Relaxed structures: Rb2NbSeCl5

In Rb2NbSeCl5, a fraction x of the Cl atoms was replaced by Br. Every composition used one cell of 9 atoms with 5 of these sites, and the atoms and the lattice relaxed.

Rb2NbSeCl5 (I4mm), relaxed in r2SCAN+D3(BJ)-ATM:
{"group": "I4mm", "cell": {"a": 7.084, "c": 10.209}, "sites": [["Cl", "2a", 0, 0, 0.4828], ["Cl", "8c", 0.2397, 0.2397, 0.2527], ["Nb", "2a", 0, 0, 0.2281], ["Rb", "4b", 0, 0.5, 0.0003], ["Se", "2a", 0, 0, 0.0003]]}

Rb2NbSeBrCl4 (I4mm), relaxed in PBEsol:
{"group": "I4mm", "cell": {"a": 7.107, "c": 10.375}, "sites": [["Br", "2a", 0, 0, 0.4928], ["Cl", "8c", 0.2365, 0.2365, 0.2519], ["Nb", "2a", 0, 0, 0.2241], ["Rb", "4b", 0, 0.5, 0.4993], ["Se", "2a", 0, 0, 0.9995]]}

Rb2NbSeBrCl4 (I4mm), relaxed in r2SCAN+D3(BJ)-ATM:
{"group": "I4mm", "cell": {"a": 7.128, "c": 10.389}, "sites": [["Br", "2a", 0, 0, 0.4947], ["Cl", "8c", 0.2371, 0.2371, 0.2517], ["Nb", "2a", 0, 0, 0.2239], ["Rb", "4b", 0, 0.5, 0.4986], ["Se", "2a", 0, 0, 0.0001]]}

Rb2NbSeBr3Cl2 (Fmm2), relaxed in PBEsol:
{"group": "Fmm2", "cell": {"a": 10.077, "b": 10.278, "c": 10.565}, "sites": [["Br", "4a", 0, 0, 0.5127], ["Br", "8c", 0, 0.2482, 0.7482], ["Cl", "8d", 0.235, 0, 0.7484], ["Nb", "4a", 0, 0, 0.7758], ["Rb", "8b", 0.25, 0.25, 0.4997], ["Se", "4a", 0, 0, 0.9963]]}

Rb2NbSeBr3Cl2 (Fmm2), relaxed in r2SCAN+D3(BJ)-ATM:
{"group": "Fmm2", "cell": {"a": 10.073, "b": 10.37, "c": 10.614}, "sites": [["Br", "4a", 0, 0, 0.5112], ["Br", "8c", 0, 0.2474, 0.7487], ["Cl", "8d", 0.2362, 0, 0.7483], ["Nb", "4a", 0, 0, 0.7759], ["Rb", "8b", 0.25, 0.25, 0.0007], ["Se", "4a", 0, 0, 0.9949]]}

Rb2NbSeBr4Cl (I4mm), relaxed in PBEsol:
{"group": "I4mm", "cell": {"a": 7.338, "c": 10.344}, "sites": [["Br", "8c", 0.2466, 0.2466, 0.2529], ["Cl", "2a", 0, 0, 0.4743], ["Nb", "2a", 0, 0, 0.2289], ["Rb", "4b", 0, 0.5, 0.0019], ["Se", "2a", 0, 0, 0.004]]}

Rb2NbSeBr4Cl (I4mm), relaxed in r2SCAN+D3(BJ)-ATM:
{"group": "I4mm", "cell": {"a": 7.385, "c": 10.382}, "sites": [["Br", "8c", 0.2462, 0.2462, 0.2525], ["Cl", "2a", 0, 0, 0.4762], ["Nb", "2a", 0, 0, 0.2286], ["Rb", "4b", 0, 0.5, 0.0014], ["Se", "2a", 0, 0, 0.0052]]}

Rb2NbSeBr5 (I4mm), relaxed in PBEsol:
{"group": "I4mm", "cell": {"a": 7.325, "c": 10.593}, "sites": [["Br", "2a", 0, 0, 0.4849], ["Br", "8c", 0.2456, 0.2456, 0.2516], ["Nb", "2a", 0, 0, 0.2243], ["Rb", "4b", 0, 0.5, 0.0009], ["Se", "2a", 0, 0, 0.0049]]}

Rb2NbSeBr5 (I4mm), relaxed in r2SCAN+D3(BJ)-ATM:
{"group": "I4mm", "cell": {"a": 7.376, "c": 10.647}, "sites": [["Br", "2a", 0, 0, 0.4863], ["Br", "8c", 0.2452, 0.2452, 0.2513], ["Nb", "2a", 0, 0, 0.2242], ["Rb", "4b", 0, 0.5, 0.0002], ["Se", "2a", 0, 0, 0.0063]]}
